Relaxed structures: NbSe2

One point defect at a time was put into NbSe2: Se vacancy; Nb vacancy. The perfect cell has 24 atoms. Its lattice was held, and the atoms relaxed.

A neutral Se vacancy in NbSe2 (P63/mmc), 24-atom cell, relaxed in PBE+D3(BJ) (GPAW):
{"group": "P3m1", "cell": {"a": 6.838, "c": 12.546}, "sites": [["Nb", "1a", 0, 0, 0.2487], ["Nb", "1c", "2/3", "1/3", 0.7473], ["Nb", "3d", 0.0086, 0.5043, 0.2494], ["Nb", "3d", 0.1849, 0.3699, 0.7478], ["Se", "1a", 0, 0, 0.6477], ["Se", "1c", "2/3", "1/3", 0.1189], ["Se", "1c", "2/3", "1/3", 0.3801], ["Se", "3d", 0.1657, 0.3315, 0.384], ["Se", "3d", 0.1662, 0.3324, 0.1147], ["Se", "3d", 0.5003, 0.0006, 0.6094], ["Se", "3d", 0.5022, 0.0044, 0.8859]]}

A neutral Nb vacancy in NbSe2 (P63/mmc), 24-atom cell, relaxed in PBE+D3(BJ) (GPAW):
{"group": "P-6m2", "cell": {"a": 6.838, "c": 12.546}, "sites": [["Nb", "1c", "1/3", "2/3", 0], ["Nb", "3j", 0.3372, 0.1686, 0], ["Nb", "3k", 0.5065, 0.013, 0.5], ["Se", "2g", 0, 0, 0.1323], ["Se", "2h", "1/3", "2/3", 0.3701], ["Se", "6n", 0.0009, 0.5005, 0.1345], ["Se", "6n", 0.3393, 0.1697, 0.3659]]}
